Relaxed structures: Ti5Co

Films of Ti5Co with (10-10) faces were cut to different thicknesses. Each has the bulk's composition, and bare surfaces. The in-plane lattice was held at the bulk's, and all atoms relaxed.

The (10-10) surface of Ti5Co (P63/mmc), 4.7 Å film, relaxed in r2SCAN:
12
Lattice="5.5016 0 0 0 7.2841 0 0 0 16.1729" pbc="T T F"
Ti 2.751 1.821 6.516
Ti 0 0.564 6.767
Ti 0 3.078 6.767
Ti 1.324 5.463 7.376
Ti 4.177 5.463 7.376
Co 2.751 0 8.086
Co 2.751 3.642 8.086
Ti 1.324 1.821 8.797
Ti 4.177 1.821 8.797
Ti 0 4.206 9.406
Ti 0 6.72 9.406
Ti 2.751 5.463 9.657

The (10-10) surface of Ti5Co (P63/mmc), 4.7 Å film, relaxed in PBEsol:
12
Lattice="5.4298 0 0 0 7.2699 0 0 0 16.1729" pbc="T T F"
Ti 2.715 1.817 6.555
Ti 0 0.575 6.809
Ti 0 3.06 6.809
Ti 1.309 5.452 7.326
Ti 4.121 5.452 7.326
Co 2.715 0 8.086
Co 2.715 3.635 8.086
Ti 1.309 1.817 8.847
Ti 4.121 1.817 8.847
Ti 0 4.21 9.364
Ti 0 6.695 9.364
Ti 2.715 5.452 9.617

The (10-10) surface of Ti5Co (P63/mmc), 9.4 Å film, relaxed in r2SCAN:
24
Lattice="5.5016 0 0 0 7.2841 0 0 0 20.8752" pbc="T T F"
Ti 2.751 1.821 6.412
Ti 0 0.565 6.762
Ti 0 3.077 6.762
Ti 1.306 5.463 7.314
Ti 4.196 5.463 7.314
Co 2.751 0.02 7.93
Co 2.751 3.622 7.93
Ti 1.372 1.821 8.863
Ti 4.13 1.821 8.863
Ti 0 4.16 9.579
Ti 2.751 5.463 9.599
Ti 0 6.766 9.579
Ti 2.751 0.518 11.297
Ti 0 1.821 11.276
Ti 2.751 3.124 11.297
Ti 1.379 5.463 12.012
Ti 4.123 5.463 12.012
Co 0 3.662 12.945
Co 0 7.264 12.945
Ti 1.445 1.821 13.561
Ti 4.057 1.821 13.561
Ti 2.751 4.207 14.113
Ti 2.751 6.719 14.113
Ti 0 5.463 14.464

The (10-10) surface of Ti5Co (P63/mmc), 9.4 Å film, relaxed in PBEsol:
24
Lattice="5.4298 0 0 0 7.2699 0 0 0 20.8752" pbc="T T F"
Ti 2.715 1.817 6.464
Ti 0 0.562 6.828
Ti 0 3.073 6.828
Ti 1.292 5.452 7.322
Ti 4.138 5.452 7.322
Co 2.715 0.018 7.973
Co 2.715 3.617 7.973
Ti 1.355 1.817 8.9
Ti 4.075 1.817 8.9
Ti 0 4.148 9.584
Ti 2.715 5.452 9.601
Ti 0 6.757 9.584
Ti 2.715 0.513 11.291
Ti 0 1.817 11.274
Ti 2.715 3.122 11.291
Ti 1.36 5.452 11.976
Ti 4.07 5.452 11.976
Co 0 3.653 12.902
Co 0 7.252 12.902
Ti 1.423 1.817 13.553
Ti 4.007 1.817 13.553
Ti 2.715 4.197 14.047
Ti 2.715 6.708 14.047
Ti 0 5.452 14.411

The (10-10) surface of Ti5Co (P63/mmc), 14.1 Å film, relaxed in r2SCAN:
36
Lattice="5.5016 0 0 0 7.2841 0 0 0 25.5775" pbc="T T F"
Ti 2.751 1.821 6.373
Ti 0 0.564 6.732
Ti 0 3.078 6.732
Ti 1.309 5.463 7.291
Ti 4.193 5.463 7.291
Co 2.751 0.019 7.9
Co 2.751 3.623 7.9
Ti 1.373 1.821 8.828
Ti 4.128 1.821 8.828
Ti 0 4.156 9.564
Ti 2.751 5.463 9.585
Ti 0 6.77 9.564
Ti 2.751 0.513 11.229
Ti 0 1.821 11.213
Ti 2.751 3.129 11.229
Ti 1.392 5.463 11.967
Ti 4.109 5.463 11.967
Co 0 0 12.789
Co 0 3.642 12.789
Ti 1.392 1.821 13.61
Ti 4.109 1.821 13.61
Ti 2.751 4.155 14.349
Ti 2.751 6.771 14.349
Ti 0 5.463 14.364
Ti 0 0.514 16.014
Ti 2.751 1.821 15.993
Ti 0 3.128 16.014
Ti 1.373 5.463 16.749
Ti 4.128 5.463 16.749
Co 2.751 3.661 17.678
Co 2.751 7.265 17.678
Ti 1.309 1.821 18.287
Ti 4.193 1.821 18.287
Ti 0 4.206 18.846
Ti 0 6.72 18.846
Ti 2.751 5.463 19.204

The (10-10) surface of Ti5Co (P63/mmc), 14.1 Å film, relaxed in PBEsol:
36
Lattice="5.4298 0 0 0 7.2699 0 0 0 25.5775" pbc="T T F"
Ti 2.715 1.817 6.454
Ti 0 0.559 6.827
Ti 0 3.076 6.827
Ti 1.295 5.452 7.33
Ti 4.135 5.452 7.33
Co 2.715 0.017 7.974
Co 2.715 3.618 7.974
Ti 1.357 1.817 8.889
Ti 4.073 1.817 8.889
Ti 0 4.147 9.604
Ti 2.715 5.452 9.617
Ti 0 6.757 9.604
Ti 0 1.817 11.232
Ti 2.715 0.501 11.25
Ti 2.715 3.134 11.25
Ti 1.377 5.452 11.979
Ti 4.053 5.452 11.979
Co 0 0 12.789
Co 0 3.635 12.789
Ti 1.377 1.817 13.599
Ti 4.053 1.817 13.599
Ti 2.715 4.136 14.327
Ti 0 5.452 14.346
Ti 2.715 6.769 14.327
Ti 0 0.513 15.973
Ti 2.715 1.817 15.96
Ti 0 3.122 15.973
Ti 1.357 5.452 16.688
Ti 4.073 5.452 16.688
Co 2.715 3.651 17.604
Co 2.715 7.253 17.604
Ti 1.295 1.817 18.248
Ti 4.135 1.817 18.248
Ti 0 4.194 18.751
Ti 0 6.711 18.751
Ti 2.715 5.452 19.123
